Monoclinic CoSbP from first principles

CoSbP was modelled from IrSbP (P21/c) by replacing Ir by Co.

VASP relaxed the cell in HSE06, with PBE PAW potentials (P, Co, Sb_GW), a 450 eV cutoff, Gaussian smearing of 0.02 eV, 25% exact exchange screened at 0.2 1/Å, and energies, forces and stresses corrected to twice the k-points along each axis by r2SCAN's change. A copy was also relaxed with r2SCAN (VASP) and the machine-learned potential PET-OMat-S+D3(BJ).

Computing times, on virtual CPUs of a shared Intel Xeon server
Method | k-points | One run
HSE06 (VASP) | 3×3×3 | 7.9 min on 16 CPUs
r2SCAN (VASP) | 5×5×5 | 3.4 min on 4 CPUs
SCAN (VASP) | 5×5×5 | 13 min on 2 CPUs
sX-LDA (VASP) | 3×3×3 | 9.6 min on 12 CPUs
PET-OMat-S+D3(BJ) | n/a | under 1 s on 1 CPU
One run is the wall time to compute the 12-atom cell from scratch, at fixed geometry with those k-points, plus any analysis of its bands, orbitals and charges, which differs between methods. Semilocal runs correct the energies, forces and stresses of HSE06 (VASP) for a coarse k-mesh, and a single run's time leaves them out.

The properties listed below are for a state with no moment on Co. Spin-orbit coupling is left out of the properties listed below, though the crystal holds Sb. The formation energy's elemental references include orthorhombic P. The HSE06 k-mesh is coarse, which can put its gap about 0.05 eV off.

Property | Method and value
Band gap (eV) | HSE06 gives 0.40, r2SCAN gives 0.17
Formation energy (eV/atom) | HSE06 gives −0.295, r2SCAN gives −0.331, PET-OMat-S+D3(BJ) gives −0.447
Volume per atom (Å³) | HSE06 gives 15.82, r2SCAN gives 16.23, PET-OMat-S+D3(BJ) gives 15.93
Bulk modulus (GPa) | PET-OMat-S+D3(BJ) gives 139

In HSE06 the gap is indirect.

At 0 K, PET-OMat-S+D3(BJ) finds no imaginary vibration at the zone centre.

The crystal is monoclinic (P21/c). Its primitive cell in POSCAR format:
CoSbP
1.0
5.971 0 -0.1642
0 5.9108 0
-2.4632 0 5.4478
P Sb Co
4 4 4
Direct
0.1454 0.641 0.3351
0.8546 0.359 0.6649
0.8546 0.141 0.1649
0.1454 0.859 0.8351
0.343 0.1279 0.642
0.657 0.8721 0.358
0.657 0.6279 0.858
0.343 0.3721 0.142
0.2033 0.5175 0.7052
0.7967 0.4825 0.2948
0.7967 0.0175 0.7948
0.2033 0.9825 0.2052